Hf2CrNi (P4/mmm)

Hf2CrNi was built from Hf2CrPt (P4/mmm) by replacing Pt by Ni.

Structure relaxed by r2SCAN in our DFT code. Relaxed separately: PBEsol (our DFT code), the machine-learned potential SevenNet-0 and OFR2 (VASP).

Computing times, on virtual CPUs of a shared AMD EPYC server
Method | k-points | One run
r2SCAN (our DFT code) | 12×12×6 | 87 s on 1 CPU
PBEsol (our DFT code) | 12×12×6 | 53 s on 1 CPU
r2SCAN+SOC (VASP) | 12×12×6 | not given
r2SCAN+rVV10 (VASP) | 12×12×6 | not given
OFR2 (VASP) | 12×12×6 | not given
SevenNet-0 | n/a | under 1 s on 1 CPU
PBEsol+DMFT (w2dynamics) | 16×16×8 | not given
One run is the wall time to compute the 4-atom cell from scratch, at fixed geometry with those k-points, plus any analysis of its bands, orbitals and charges, which differs between methods. DMFT's k-points and times are for primitive cells, which can have fewer atoms, and one run covers its bands and all the iterations of its loop.

r2SCAN tends to overstate a metal's moments. OFR2 is an orbital-free form of r2SCAN, made for metals, which takes the density's Laplacian in place of the kinetic energy density. The density of states is a broadened average over interpolated bands, and can be 20% or more from the value at the Fermi level itself. The spins were started parallel, and another order may lie lower.

Formation energy (eV/atom): r2SCAN gives −0.131, PBEsol gives −0.165, SevenNet-0 gives −0.307, OFR2 gives −0.175
Spin moment per atom (μB): r2SCAN gives 0.38, PBEsol gives 0.13, OFR2 gives 0.20
Volume per atom (Å³): r2SCAN gives 16.39, PBEsol gives 15.64, SevenNet-0 gives 16.17, OFR2 gives 15.75
Bulk modulus (GPa): r2SCAN gives 137, PBEsol gives 154, SevenNet-0 gives 158
Density of states at E_F (states/eV per atom): r2SCAN gives 0.81, PBEsol gives 0.98, OFR2 gives 0.91
Shear modulus (GPa): r2SCAN gives 61, PBEsol gives 56, SevenNet-0 gives 29
Debye temperature from elasticity (K): r2SCAN gives 298, PBEsol gives 283, SevenNet-0 gives 207
Highest phonon at Γ (cm⁻¹): PBEsol gives 233, SevenNet-0 gives 163

It has no band gap in r2SCAN, and the states at the Fermi level are mainly Hf d and Cr d. The hybrid HSE06 in our DFT code has no result, as its electronic state failed the program's own checks. RPA@PBEsol in the program VASP has no result, as its orbitals don't keep the cell's spin state. Dynamical mean-field theory (PBEsol+DMFT in w2dynamics; U = 4.5 eV and J = 0.7 eV on Cr d; U = 8.5 eV and J = 0.93 eV on Ni d) describes the paramagnet at 600 K. Such results depend on U and J. The paramagnet is a metal whose quasiparticles are damped, so its mass enhancement is rough. It has a mass enhancement of 1.8 and unscreened d moments of up to 1.2 μB.

At 0 K, PBEsol finds no imaginary vibration at the zone centre.

Tetragonal, P4/mmm (No. 123), with a = 3.165 Å, c = 6.543 Å
Cr 1c (1/2, 1/2, 0)
Hf 2g (0, 0, 0.255)
Ni 1d (1/2, 1/2, 1/2)